Relaxed structures from a DFT study of Al on Nb's site in LiNbO3 (R3c)

They can include metastable forms and reference structures, such as a clean host or a free molecule. Learned potentials proposed many of the starting structures, and made any amorphous part.

A periodic cell (AlLi16Nb15O48, charge +1, atomic moments summing to 0.9 μB), relaxed in r2SCAN:
80
Lattice="-5.1376 -8.8986 0 -10.2753 0 0 -5.1376 -2.9662 -9.2559" pbc="T T T"
Li -12.826 -7.398 -9.233
Li -7.739 -7.429 -9.233
Nb -15.415 -5.956 -8.556
Nb -10.279 -5.904 -8.56
Nb -18.076 -10.405 -8.538
Nb -12.854 -10.373 -8.518
O -9.453 -10.695 -7.654
O -14.549 -10.536 -7.659
O -17.361 -8.866 -7.653
O -14.418 -7.309 -7.663
O -9.286 -7.282 -7.682
O -11.947 -6.142 -7.659
O -6.807 -6.124 -7.651
O -11.885 -2.845 -7.695
O -12.131 -8.868 -7.619
O -14.697 -4.449 -7.646
O -9.63 -4.381 -7.646
O -6.744 -2.834 -7.614
Li -10.22 -8.884 -7.076
Li -12.832 -4.483 -6.964
Li -15.447 -8.89 -6.937
Li -7.764 -4.431 -6.923
Al -5.25 -3.199 -6.722
Nb -7.724 -7.417 -6.261
Nb -10.326 -2.904 -6.253
Nb -12.852 -7.415 -6.222
O -6.176 -4.305 -5.476
O -16.139 -10.284 -5.354
O -13.858 -8.775 -5.354
O -8.776 -8.808 -5.377
O -8.419 -5.88 -5.383
O -11.419 -4.243 -5.38
O -11.175 -7.69 -5.332
O -16.343 -7.58 -5.346
O -13.513 -5.86 -5.349
O -8.686 -3.13 -5.341
O -13.876 -2.981 -5.308
O -4.912 -2.468 -5.078
Li -5.142 -5.84 -4.687
Li -7.685 -10.313 -4.557
Li -10.278 -5.824 -4.647
Li -7.929 -1.491 -4.494
Nb -7.677 -4.448 -3.988
Nb -15.426 -8.841 -3.909
Nb -10.166 -8.785 -3.858
Nb -12.819 -4.472 -3.864
O -11.897 -9.165 -3.154
O -6.709 -5.798 -3.065
O -9.375 -4.657 -3.076
O -4.264 -4.605 -3.065
O -7.048 -2.897 -3.085
O -6.806 -9.058 -3.01
O -14.715 -7.338 -3.025
O -9.518 -7.324 -2.97
O -11.841 -5.834 -3.031
O -12.167 -2.91 -3.011
O -9.292 -1.332 -3.047
O -4.095 -1.284 -2.965
Li -5.133 -2.917 -2.474
Li -10.253 -2.956 -2.364
Li -12.818 -7.449 -2.296
Li -7.641 -7.383 -2.238
Nb -10.264 -5.884 -1.557
Nb -5.155 -5.89 -1.617
Nb -7.694 -1.501 -1.631
Nb -2.56 -1.473 -1.554
O -13.499 -8.819 -0.792
O -8.383 -8.825 -0.683
O -11.271 -7.257 -0.732
O -6.16 -7.256 -0.733
O -13.779 -6.105 -0.692
O -8.599 -6.075 -0.672
O -10.992 -4.356 -0.725
O -5.838 -4.366 -0.735
O -8.687 -2.846 -0.735
O -3.545 -2.842 -0.695
O -11.143 -1.637 -0.699
O -6.03 -1.646 -0.732
Li -15.399 -8.854 -0.235
Li -10.305 -8.86 0.001

A periodic cell (AlLi16Nb15O48), relaxed in r2SCAN:
80
Lattice="-5.1376 -8.8986 0 -10.2753 0 0 -5.1376 -2.9662 -9.2559" pbc="T T T"
Li -10.222 -3.007 -9.25
Li -17.958 -7.414 -9.243
Li -12.842 -7.384 -9.222
Li -15.446 -3.071 -9.231
Nb -17.753 -10.363 -8.659
Nb -12.828 -10.365 -8.509
Nb -15.446 -5.924 -8.547
Nb -10.266 -5.946 -8.528
O -14.428 -7.283 -7.658
O -11.97 -6.08 -7.677
O -6.879 -6.146 -7.72
O -11.763 -2.879 -7.713
O -14.495 -10.553 -7.645
O -17.265 -8.849 -7.641
O -12.157 -8.81 -7.638
O -9.321 -7.331 -7.644
O -14.93 -4.384 -7.634
O -9.569 -4.415 -7.643
O -6.686 -2.787 -7.601
O -9.124 -10.749 -7.266
Li -13 -4.333 -6.992
Li -15.383 -8.878 -6.898
Li -7.685 -4.471 -6.949
Li -10.275 -8.941 -6.819
Al -5.373 -2.961 -6.339
Nb -12.857 -7.358 -6.249
Nb -7.702 -7.411 -6.23
Nb -10.295 -2.977 -6.22
O -13.844 -2.654 -6.028
O -16.083 -10.307 -5.367
O -8.367 -5.852 -5.371
O -13.548 -5.739 -5.394
O -10.979 -10.323 -5.346
O -13.847 -8.713 -5.347
O -8.714 -8.722 -5.325
O -16.307 -7.565 -5.335
O -11.211 -7.556 -5.337
O -11.326 -4.305 -5.316
O -6.121 -4.244 -5.314
O -8.632 -3.134 -5.324
Li -7.729 -10.344 -4.713
Li -5.135 -5.856 -4.672
Li -12.856 -10.364 -4.648
Li -10.165 -5.994 -4.625
Nb -10.366 -9.031 -3.995
Nb -7.567 -4.417 -4.006
Nb -15.414 -8.888 -3.912
Nb -12.794 -4.59 -3.849
O -6.825 -9.082 -3.054
O -9.653 -7.387 -3.051
O -9.383 -4.662 -3.075
O -12.235 -2.916 -3.147
O -12.003 -9.088 -3.01
O -14.714 -7.357 -3.012
O -6.709 -5.822 -3.016
O -4.239 -4.627 -3.045
O -7.051 -2.913 -2.985
O -9.306 -1.352 -3.021
O -4.169 -1.387 -3.033
O -11.917 -5.905 -2.939
Li -7.744 -7.465 -2.373
Li -12.865 -7.498 -2.29
Li -10.291 -2.981 -2.331
Li -5.141 -2.991 -2.284
Nb -10.114 -5.897 -1.703
Nb -5.169 -5.956 -1.592
Nb -7.717 -1.488 -1.579
Nb -2.602 -1.492 -1.638
O -10.953 -4.455 -0.758
O -11.187 -1.724 -0.791
O -8.353 -8.854 -0.706
O -13.547 -8.849 -0.654
O -11.196 -7.322 -0.703
O -6.085 -7.327 -0.673
O -8.524 -6.113 -0.72
O -5.821 -4.406 -0.718
O -3.577 -2.857 -0.73
O -8.715 -2.845 -0.699
O -6.038 -1.671 -0.713
O -13.78 -6.165 -0.61

A periodic cell (AlLi16Nb15O48, charge +2), relaxed in r2SCAN:
80
Lattice="-5.1376 -8.8986 0 -10.2753 0 0 -5.1376 -2.9662 -9.2559" pbc="T T T"
Li -12.844 -7.415 -9.193
Li -7.699 -7.4 -9.166
Nb -17.676 -10.427 -8.62
Nb -10.256 -5.976 -8.57
Nb -15.401 -5.919 -8.571
Nb -12.849 -10.439 -8.519
O -9.341 -9.922 -8.483
O -14.554 -10.627 -7.688
O -14.414 -7.273 -7.661
O -9.24 -7.291 -7.671
O -11.941 -6.181 -7.69
O -6.8 -6.112 -7.701
O -9.641 -4.419 -7.662
O -14.766 -4.34 -7.668
O -17.219 -8.88 -7.643
O -12.183 -8.897 -7.624
O -11.936 -2.961 -7.575
O -6.691 -2.864 -7.621
Li -12.889 -4.584 -7.065
Li -10.239 -8.921 -6.991
Li -7.793 -4.525 -7.035
Li -15.355 -8.901 -6.908
Al -5.391 -3.305 -6.47
Nb -12.836 -7.436 -6.251
Nb -7.667 -7.409 -6.242
Nb -10.323 -3.001 -6.217
O -4.01 -2.365 -5.799
O -10.484 -10.504 -5.553
O -16.098 -10.347 -5.364
O -13.846 -8.769 -5.357
O -11.177 -7.677 -5.355
O -8.424 -5.872 -5.418
O -13.506 -5.791 -5.404
O -8.642 -8.707 -5.303
O -16.272 -7.585 -5.34
O -6.151 -4.411 -5.342
O -11.334 -4.333 -5.295
O -8.621 -3.143 -5.344
Li -15.374 -5.933 -4.751
Li -7.733 -10.372 -4.662
Li -10.219 -5.986 -4.699
Li -7.857 -1.473 -4.53
Nb -7.645 -4.423 -4.085
Nb -15.428 -8.898 -3.915
Nb -10.211 -8.935 -3.935
Nb -12.807 -4.631 -3.84
O -11.936 -9.227 -3.172
O -6.819 -9.13 -3.058
O -6.833 -5.903 -3.055
O -9.415 -4.701 -3.086
O -12.226 -2.973 -3.123
O -9.276 -1.373 -3.059
O -14.718 -7.385 -2.989
O -9.616 -7.423 -2.991
O -4.265 -4.703 -3.029
O -7.033 -2.981 -3.046
O -4.129 -1.409 -3.039
O -11.925 -5.949 -2.925
Li -12.831 -7.618 -2.36
Li -10.287 -2.953 -2.395
Li -7.759 -7.553 -2.298
Li -5.116 -2.997 -2.345
Nb -5.405 -5.957 -1.753
Nb -10.148 -5.839 -1.654
Nb -2.566 -1.55 -1.628
Nb -7.679 -1.544 -1.623
O -13.425 -8.865 -0.765
O -6.231 -7.352 -0.789
O -11.138 -1.707 -0.792
O -5.999 -1.703 -0.755
O -8.362 -8.905 -0.725
O -11.215 -7.327 -0.733
O -8.586 -6.12 -0.674
O -10.978 -4.427 -0.719
O -5.857 -4.428 -0.747
O -8.688 -2.878 -0.725
O -3.549 -2.91 -0.733
O -13.978 -6.22 -0.444
Li -15.347 -8.885 -0.173
Li -5.032 -0.103 -0.081

A periodic cell (AlLi38Nb37O114, charge -2), relaxed in r2SCAN:
190
Lattice="7.7065 10.3818 4.6279 12.8441 -1.4831 -4.6279 -5.1376 11.8649 -4.6279" pbc="T T T"
Li 7.706 10.384 -9.129
O 8.308 8.978 -7.569
O 6.189 10.567 -7.569
O 8.623 11.607 -7.569
Li 5.226 8.933 -6.902
Li 10.204 8.958 -6.901
Li 7.692 13.258 -6.901
Al 7.707 10.384 -6.298
Nb 10.275 5.932 -6.235
Nb 2.568 10.385 -6.236
Nb 10.278 14.833 -6.236
O 12.164 3.02 -5.365
O 9.281 4.561 -5.368
O 6.805 5.759 -5.379
O 11.953 5.753 -5.368
O 4.46 7.474 -5.376
O 1.573 9.022 -5.368
O 11.852 9.026 -5.376
O -0.898 10.207 -5.365
O 1.878 11.933 -5.369
O 12.163 11.915 -5.379
O 4.154 13.478 -5.379
O 6.812 14.653 -5.375
O 11.963 14.658 -5.369
O 9.596 16.377 -5.368
O 11.857 17.925 -5.365
O 9.586 7.436 -5.336
O 6.69 9.114 -5.35
O 9.315 10.138 -5.349
O 4.214 10.232 -5.335
O 7.116 11.9 -5.349
O 9.321 13.485 -5.335
Li 7.688 7.475 -4.696
Li 10.235 11.822 -4.695
Li 5.198 11.855 -4.697
Li 10.279 2.961 -4.611
Li 2.603 7.447 -4.613
Li 12.802 7.432 -4.612
Li -0.007 11.868 -4.612
Li 7.717 16.273 -4.612
Li 12.85 16.323 -4.611
Nb 5.277 8.923 -4.009
Nb 10.186 9.01 -4.009
Nb 7.657 13.219 -4.009
Nb 10.31 -0.032 -3.874
Nb 7.699 4.467 -3.932
Nb 12.888 4.457 -3.946
Nb -0.017 8.86 -3.946
Nb -2.616 13.337 -3.874
Nb 2.587 13.349 -3.933
Nb 12.835 13.335 -3.933
Nb 10.249 17.834 -3.946
Nb 15.426 17.846 -3.874
O 10.964 1.553 -3.055
O 8.698 3.099 -3.059
O 13.844 3.077 -3.052
O 6.028 4.275 -3.053
O 11.189 4.278 -3.063
O 13.536 5.996 -3.053
O 0.993 7.531 -3.053
O 6.152 7.523 -3.053
O 11.285 7.585 -3.071
O -1.69 8.723 -3.052
O 3.494 8.685 -3.072
O 0.678 10.422 -3.063
O 10.963 10.468 -3.053
O -1.57 11.98 -3.054
O 13.837 11.984 -3.053
O 0.903 13.168 -3.059
O 6.007 13.162 -3.053
O 3.256 14.893 -3.054
O 8.343 14.883 -3.072
O 13.521 14.884 -3.06
O 11.255 16.453 -3.063
O 8.593 17.626 -3.052
O 13.727 17.62 -3.055
O 10.968 19.353 -3.052
O 8.605 -0.176 -3.04
O 5.827 1.545 -3.043
O 3.56 3.08 -3.042
O 3.266 5.967 -3.04
O 8.399 5.989 -3.045
O 8.593 8.721 -3.015
O 13.753 8.746 -3.039
O 5.824 10.447 -3.016
O 16.106 10.445 -3.044
O 3.556 11.982 -3.045
O 8.704 11.984 -3.015
O 11.167 13.181 -3.045
O 16.303 13.175 -3.043
O -1.888 14.887 -3.041
O 0.992 16.433 -3.043
O 6.103 16.439 -3.039
O 16.404 16.442 -3.04
O 3.454 17.627 -3.043
Li 10.292 5.973 -2.362
Li 2.595 10.351 -2.363
Li 10.235 14.828 -2.362
Li 7.718 1.493 -2.313
Li 0.027 5.937 -2.297
Li 5.149 5.936 -2.312
Li 15.399 5.956 -2.297
Li 7.707 10.384 -2.304
Li 12.839 10.392 -2.312
Li 0.002 14.821 -2.313
Li 5.134 14.823 -2.312
Li 15.402 14.838 -2.313
Li 7.696 19.259 -2.297
Nb 12.767 7.433 -1.656
Nb 2.622 7.477 -1.657
Nb 7.733 16.241 -1.657
Nb -0.006 2.96 -1.602
Nb 5.131 2.956 -1.596
Nb 10.288 2.99 -1.631
Nb 7.707 7.417 -1.614
Nb 17.994 7.416 -1.602
Nb 0.014 11.846 -1.631
Nb 5.138 11.867 -1.615
Nb 10.277 11.866 -1.614
Nb 15.427 11.865 -1.596
Nb 2.563 16.328 -1.596
Nb 12.82 16.314 -1.631
Nb 5.134 20.775 -1.602
O 1.586 6.084 -0.755
O 14.493 7.233 -0.755
O 7.044 17.836 -0.755
O 1.873 0.058 -0.706
O 4.142 1.608 -0.723
O 1.663 2.775 -0.704
O 6.819 2.797 -0.736
O 4.454 4.512 -0.729
O 9.586 4.516 -0.738
O 6.718 6.048 -0.731
O 11.841 6.049 -0.734
O 4.263 7.245 -0.723
O 9.38 7.245 -0.731
O 1.887 8.971 -0.735
O 7.021 8.957 -0.724
O 12.148 8.971 -0.723
O 17.32 8.955 -0.704
O 4.153 10.504 -0.732
O 9.287 10.502 -0.724
O 14.419 10.502 -0.729
O 19.568 10.494 -0.706
O 1.686 11.692 -0.738
O 6.815 11.693 -0.724
O 11.957 11.695 -0.73
O 17.09 11.684 -0.723
O 4.447 13.408 -0.731
O 9.589 13.402 -0.731
O 14.723 13.407 -0.736
O 1.581 14.947 -0.736
O 6.711 14.936 -0.724
O 11.85 14.944 -0.738
O 4.249 16.137 -0.73
O 9.394 16.132 -0.735
O 1.89 17.859 -0.723
O 4.138 19.422 -0.704
O 1.682 20.601 -0.706
Li 7.706 4.448 0.011
Li 2.571 4.463 -0.006
Li 5.141 8.908 0.008
Li 10.269 8.899 0.008
Li 15.403 8.897 -0.006
Li 7.712 13.345 0.008
Li 2.567 13.353 0.011
Li 12.848 13.351 0.012
Li 5.147 17.792 -0.006
Nb 5.141 5.937 0.707
Nb 10.27 5.933 0.704
Nb 2.57 10.389 0.703
Nb 7.707 10.384 0.707
Nb 12.84 10.386 0.708
Nb 5.138 14.829 0.707
Nb 10.279 14.829 0.703
O 3.466 5.77 1.58
O 5.836 7.478 1.591
O 10.946 7.48 1.587
O 3.573 9.032 1.588
O 8.693 9.021 1.591
O 13.824 9.018 1.58
O 6.033 10.212 1.591
O 11.159 10.216 1.592
O 8.395 11.92 1.59
O 6.127 13.458 1.592
O 8.603 14.641 1.588
O 5.831 16.364 1.579
Li 7.71 7.412 2.353
Li 5.132 11.868 2.353
Li 10.28 11.873 2.353

A periodic cell (AlLi38Nb37O114), relaxed in r2SCAN:
190
Lattice="7.7065 10.3818 4.6279 12.8441 -1.4831 -4.6279 -5.1376 11.8649 -4.6279" pbc="T T T"
O 8.52 11.605 -7.727
O 8.351 8.947 -7.613
O 6.109 10.505 -7.623
Li 10.279 8.859 -7.053
Li 7.754 13.298 -6.975
Li 5.124 8.878 -6.931
Al 7.56 10.206 -6.547
Nb 10.261 5.959 -6.244
Nb 2.541 10.385 -6.243
Nb 10.299 14.846 -6.246
O 12.152 3.035 -5.376
O 9.282 4.594 -5.367
O 6.814 5.754 -5.362
O 4.418 7.441 -5.385
O 9.559 7.563 -5.403
O 1.542 9.014 -5.372
O 6.622 9.023 -5.439
O 11.685 9.116 -5.388
O -0.909 10.206 -5.365
O 1.845 11.919 -5.363
O 12.138 11.952 -5.375
O 4.124 13.442 -5.375
O 6.816 14.471 -5.404
O 11.974 14.671 -5.374
O 9.582 16.394 -5.383
O 11.847 17.913 -5.367
O 11.913 5.805 -5.343
O 4.187 10.226 -5.343
O 8.841 10.676 -5.293
O 9.327 13.518 -5.315
O 7.574 11.544 -5.233
Li 7.68 7.479 -4.71
Li 10.275 2.974 -4.64
Li 2.587 7.443 -4.614
Li 12.856 7.436 -4.648
Li -0.053 11.874 -4.629
Li 10.269 11.903 -4.612
Li 7.697 16.276 -4.648
Li 12.857 16.315 -4.623
Li 4.98 11.832 -4.506
Nb 12.878 4.453 -3.953
Nb 5.264 8.89 -4.04
Nb 10.265 -0.033 -3.924
Nb 7.7 4.452 -3.925
Nb 10.261 8.834 -3.888
Nb 0 8.894 -3.931
Nb -2.664 13.342 -3.902
Nb 7.76 13.34 -3.909
Nb 12.843 13.347 -3.922
Nb 2.538 13.356 -3.94
Nb 10.281 17.775 -3.917
Nb 15.397 17.806 -3.918
O 8.576 -0.185 -3.062
O 5.814 1.533 -3.054
O 10.973 1.499 -3.056
O 8.711 3.069 -3.066
O 13.84 3.093 -3.052
O 6.035 4.264 -3.054
O 13.512 6.01 -3.051
O 0.975 7.532 -3.06
O 6.151 7.509 -3.065
O -1.697 8.713 -3.07
O 3.476 8.665 -3.087
O 8.563 8.721 -3.058
O 13.695 8.708 -3.075
O 10.906 10.442 -3.096
O 16.084 10.435 -3.067
O -1.625 11.983 -3.054
O 3.534 11.992 -3.054
O 13.831 11.979 -3.058
O 6.031 13.1 -3.133
O 0.858 13.173 -3.05
O 16.306 13.163 -3.062
O 3.244 14.881 -3.06
O 13.538 14.886 -3.054
O 6.145 16.409 -3.074
O 11.26 16.405 -3.056
O 3.467 17.604 -3.06
O 13.714 17.601 -3.072
O 3.56 3.072 -3.046
O 11.196 4.238 -3.048
O 3.26 5.957 -3.031
O 8.415 5.967 -3.039
O 11.217 7.522 -3.021
O 0.649 10.433 -3.026
O 5.787 10.428 -3.048
O 11.178 13.166 -3.039
O -1.929 14.882 -3.037
O 8.405 14.876 -3.038
O 0.991 16.43 -3.05
O 16.388 16.439 -3.05
O 8.598 17.61 -3.047
O 10.951 19.322 -3.043
O 8.71 12.02 -2.944
Li 2.583 10.348 -2.365
Li 7.695 10.387 -2.374
Li 7.689 1.482 -2.325
Li 0.019 5.942 -2.303
Li 5.145 5.925 -2.322
Li 10.281 5.872 -2.285
Li 15.412 5.925 -2.32
Li 12.824 10.379 -2.332
Li -0.026 14.843 -2.321
Li 5.142 14.802 -2.342
Li 10.284 14.814 -2.29
Li 15.414 14.823 -2.31
Li 7.701 19.277 -2.316
Nb 2.625 7.473 -1.668
Nb 5.108 2.946 -1.605
Nb 10.269 2.925 -1.647
Nb -0.026 2.966 -1.623
Nb 7.697 7.403 -1.622
Nb 12.878 7.406 -1.591
Nb 17.978 7.405 -1.62
Nb 10.274 11.848 -1.592
Nb -0.034 11.9 -1.633
Nb 5.134 11.851 -1.617
Nb 15.413 11.852 -1.614
Nb 2.563 16.308 -1.611
Nb 7.704 16.322 -1.604
Nb 12.839 16.294 -1.61
Nb 5.13 20.76 -1.62
O 1.875 0.058 -0.759
O 1.556 6.103 -0.757
O 12.148 8.948 -0.754
O 1.883 8.98 -0.757
O 19.534 10.494 -0.753
O 11.981 11.67 -0.758
O 4.464 13.414 -0.766
O 4.125 1.606 -0.729
O 1.648 2.788 -0.735
O 6.808 2.783 -0.744
O 4.451 4.505 -0.735
O 9.632 4.466 -0.738
O 6.717 6.039 -0.736
O 11.866 6.041 -0.741
O 4.256 7.243 -0.728
O 9.381 7.209 -0.742
O 14.534 7.256 -0.722
O 7.021 8.943 -0.738
O 17.291 8.945 -0.736
O 4.124 10.511 -0.735
O 9.299 10.478 -0.713
O 14.425 10.486 -0.743
O 1.611 11.686 -0.722
O 6.808 11.676 -0.742
O 17.084 11.68 -0.738
O 9.602 13.39 -0.715
O 14.738 13.402 -0.745
O 1.585 14.941 -0.738
O 6.715 14.945 -0.744
O 11.85 14.93 -0.738
O 4.247 16.143 -0.739
O 9.377 16.132 -0.725
O 6.997 17.849 -0.74
O 1.887 17.855 -0.747
O 4.13 19.412 -0.723
O 1.666 20.594 -0.728
Li 7.714 4.436 -0.006
Li 2.557 4.471 -0.029
Li 5.138 8.905 -0.006
Li 10.273 8.872 0.005
Li 15.414 8.901 0.02
Li 2.57 13.339 -0.001
Li 7.703 13.34 0
Li 12.852 13.336 0.002
Li 5.121 17.809 0.008
Nb 5.141 5.927 0.694
Nb 10.28 5.919 0.696
Nb 2.547 10.373 0.693
Nb 7.702 10.367 0.696
Nb 12.836 10.379 0.69
Nb 5.133 14.844 0.692
Nb 10.27 14.823 0.709
O 3.463 5.764 1.567
O 5.819 7.469 1.582
O 10.955 7.46 1.576
O 3.539 9.02 1.579
O 8.685 9.001 1.577
O 13.821 9.005 1.558
O 6.018 10.192 1.568
O 11.16 10.195 1.567
O 8.374 11.91 1.578
O 6.12 13.468 1.564
O 8.59 14.644 1.577
O 5.806 16.38 1.597
Li 7.706 7.399 2.317
Li 5.13 11.859 2.307
Li 10.263 11.854 2.331
Li 7.709 10.403 4.575

A periodic cell (AlLi38Nb37O114, charge +2), relaxed in r2SCAN:
190
Lattice="7.7065 10.3818 4.6279 12.8441 -1.4831 -4.6279 -5.1376 11.8649 -4.6279" pbc="T T T"
O 8.406 8.868 -7.723
O 6.195 10.524 -7.597
O 8.668 11.505 -7.157
Li 10.31 8.901 -7.097
Li 7.78 13.457 -6.971
Li 5.083 8.876 -6.907
Al 7.547 9.914 -6.592
Nb 10.286 5.967 -6.269
Nb 10.282 14.88 -6.257
Nb 2.557 10.388 -6.243
O 9.629 11.126 -6.123
O 12.168 3.021 -5.366
O 9.301 4.573 -5.367
O 6.823 5.755 -5.364
O 11.935 5.787 -5.353
O 4.417 7.453 -5.372
O 9.564 7.493 -5.389
O 1.55 9.03 -5.367
O 6.605 8.977 -5.432
O 11.714 9.107 -5.424
O -0.897 10.218 -5.372
O 1.879 11.946 -5.377
O 12.18 11.95 -5.371
O 4.138 13.456 -5.375
O 6.812 14.526 -5.369
O 11.937 14.649 -5.377
O 9.578 16.401 -5.363
O 11.836 17.916 -5.371
O 4.205 10.235 -5.345
O 8.857 10.216 -5.302
O 9.195 13.558 -5.347
Li 7.667 7.454 -4.657
Li 12.845 7.468 -4.669
Li 7.691 16.393 -4.656
Li 10.309 2.959 -4.64
Li 2.591 7.453 -4.6
Li 0.052 11.824 -4.65
Li 12.82 16.305 -4.636
Li 4.931 11.855 -4.487
Li 10.315 12.096 -4.537
Nb -2.334 13.355 -4.126
Nb 7.787 4.471 -3.979
Nb 5.224 8.906 -3.993
Nb 15.383 17.707 -3.974
Nb 10.301 -0.022 -3.904
Nb 12.867 4.489 -3.948
Nb 0.023 8.918 -3.914
Nb 10.264 8.857 -3.925
Nb 2.549 13.366 -3.94
Nb 12.881 13.351 -3.917
Nb 10.278 17.799 -3.906
Nb 7.79 13.533 -3.836
O -1.478 11.95 -3.189
O 8.619 -0.183 -3.051
O 5.825 1.554 -3.08
O 3.571 3.083 -3.056
O 8.719 3.075 -3.062
O 13.864 3.114 -3.081
O 6.047 4.301 -3.075
O 0.987 7.545 -3.056
O 6.154 7.536 -3.053
O 3.485 8.687 -3.077
O 8.577 8.72 -3.066
O 13.717 8.73 -3.072
O 16.104 10.44 -3.057
O 5.826 10.477 -3.092
O 10.897 10.468 -3.134
O 3.553 12.014 -3.058
O 8.691 12.037 -3.102
O 6.058 13.145 -3.137
O 0.88 13.204 -3.054
O 11.182 13.188 -3.066
O 16.331 13.156 -3.055
O 3.264 14.902 -3.071
O 13.545 14.9 -3.061
O 0.999 16.427 -3.063
O 6.176 16.437 -3.067
O 11.272 16.433 -3.053
O 16.408 16.388 -3.074
O 3.48 17.617 -3.059
O 13.728 17.615 -3.066
O 11.017 1.508 -3.034
O 11.2 4.249 -3.042
O 3.267 5.971 -3.031
O 8.416 5.973 -3.042
O 13.53 6.014 -3.038
O 11.246 7.549 -3.047
O -1.68 8.726 -3.05
O 0.712 10.444 -3.037
O 13.848 11.989 -3.039
O -1.935 14.831 -3.017
O 8.492 14.981 -2.974
O 8.605 17.654 -3.021
O 10.961 19.348 -3.041
Li 7.719 10.411 -2.382
Li 7.708 1.459 -2.337
Li 0.029 5.935 -2.307
Li 10.304 5.916 -2.286
Li 15.418 5.944 -2.316
Li 5.149 6.004 -2.335
Li 2.606 10.368 -2.34
Li 12.825 10.395 -2.339
Li 5.159 14.829 -2.334
Li 10.352 14.848 -2.252
Li 15.417 14.805 -2.328
Li -0.004 14.859 -2.28
Li 7.703 19.318 -2.314
Nb 5.224 3.089 -1.729
Nb -0.023 2.961 -1.61
Nb 10.259 2.953 -1.635
Nb 7.707 7.425 -1.613
Nb 12.877 7.439 -1.603
Nb 17.97 7.403 -1.621
Nb 2.611 7.459 -1.643
Nb 15.444 11.847 -1.6
Nb -0.002 11.904 -1.631
Nb 5.16 11.868 -1.62
Nb 10.27 11.87 -1.632
Nb 2.596 16.287 -1.636
Nb 12.846 16.319 -1.604
Nb 7.702 16.388 -1.554
Nb 5.136 20.757 -1.613
O 4.198 1.607 -0.781
O 6.823 2.806 -0.762
O 1.561 6.097 -0.759
O 1.896 8.984 -0.751
O 12.153 8.979 -0.753
O 9.28 10.508 -0.762
O 11.947 11.682 -0.771
O 4.492 13.428 -0.771
O 1.872 17.832 -0.766
O 4.151 19.392 -0.755
O 1.672 20.545 -0.766
O 1.854 0.05 -0.682
O 1.636 2.751 -0.661
O 4.446 4.491 -0.739
O 9.635 4.486 -0.73
O 6.715 6.047 -0.744
O 11.858 6.078 -0.747
O 4.255 7.232 -0.73
O 9.386 7.228 -0.735
O 14.529 7.268 -0.719
O 17.332 8.943 -0.708
O 7.022 8.955 -0.731
O 4.151 10.525 -0.744
O 14.435 10.503 -0.732
O 19.587 10.468 -0.712
O 1.648 11.693 -0.732
O 6.832 11.7 -0.749
O 17.12 11.665 -0.716
O 9.596 13.411 -0.748
O 14.757 13.401 -0.746
O 1.593 14.95 -0.738
O 11.849 14.943 -0.75
O 6.742 14.968 -0.738
O 4.26 16.14 -0.74
O 9.376 16.179 -0.684
O 6.979 17.902 -0.718
Li 12.856 13.339 -0.074
Li 2.528 4.491 -0.02
Li 7.733 4.469 0.005
Li 5.138 8.905 -0.006
Li 10.271 8.909 -0.006
Li 15.433 8.912 0.018
Li 2.596 13.345 -0.001
Li 7.724 13.352 0.012
Li 5.133 17.805 0.011
Nb 5.157 5.928 0.693
Nb 10.294 5.942 0.703
Nb 2.563 10.385 0.693
Nb 7.703 10.386 0.691
Nb 12.838 10.387 0.69
Nb 5.154 14.835 0.698
Nb 10.277 14.843 0.705
O 3.465 5.741 1.579
O 5.822 7.468 1.571
O 10.964 7.489 1.579
O 3.559 9.027 1.572
O 8.703 9.034 1.577
O 13.831 9.035 1.57
O 6.035 10.206 1.577
O 11.165 10.221 1.583
O 8.398 11.92 1.579
O 6.142 13.459 1.582
O 8.618 14.631 1.603
O 5.839 16.371 1.583
Li 10.274 11.873 2.164
Li 7.71 7.421 2.283
Li 5.14 11.853 2.316
Li 7.687 10.289 4.439
